Relaxed structures: Pd2Ni

The outermost plane of Pd on both faces of a (001) film of Pd2Ni was replaced by Cu, Rh or Pt. The film has 9 atoms in its cell. They relaxed, at the in-plane lattice that an earlier step gave it.

A (001) film of Pd2Ni, about 12 Å thick ({110} on the underlying cubic axes), spin-polarized, relaxed in PBEsol:
9
Lattice="3.6672 0 0 0 2.692 0 0 0 23.7363" pbc="T T F"
Pd 0 0 6.533
Ni 1.834 1.346 7.813
Pd 0 0 9.125
Pd 1.834 1.346 10.56
Ni 0 0 11.868
Pd 1.834 1.346 13.176
Pd 0 0 14.611
Ni 1.834 1.346 15.923
Pd 0 0 17.203

A (001) film of Pd2Ni, about 12 Å thick ({110} on the underlying cubic axes), with Cu for the outermost Pd, spin-polarized, relaxed in PBEsol:
9
Lattice="3.6672 0 0 0 2.692 0 0 0 23.6706" pbc="T T F"
Cu 0 0 6.64
Ni 1.834 1.346 7.778
Pd 0 0 9.087
Pd 1.834 1.346 10.522
Ni 0 0 11.835
Pd 1.834 1.346 13.148
Pd 0 0 14.583
Ni 1.834 1.346 15.893
Cu 0 0 17.031

A (001) film of Pd2Ni, about 12 Å thick ({110} on the underlying cubic axes), with Rh for the outermost Pd, spin-polarized, relaxed in PBEsol:
9
Lattice="3.6672 0 0 0 2.692 0 0 0 23.6706" pbc="T T F"
Rh 0 0 6.545
Ni 1.834 1.346 7.672
Pd 0 0 9.08
Pd 1.834 1.346 10.527
Ni 0 0 11.835
Pd 1.834 1.346 13.144
Pd 0 0 14.591
Ni 1.834 1.346 15.999
Rh 0 0 17.125

A (001) film of Pd2Ni, about 12 Å thick ({110} on the underlying cubic axes), with Pt for the outermost Pd, spin-polarized, relaxed in PBEsol:
9
Lattice="3.6672 0 0 0 2.692 0 0 0 23.6706" pbc="T T F"
Pt 0 0 6.51
Ni 1.834 1.346 7.693
Pd 0 0 9.106
Pd 1.834 1.346 10.527
Ni 0 0 11.835
Pd 1.834 1.346 13.144
Pd 0 0 14.564
Ni 1.834 1.346 15.978
Pt 0 0 17.16
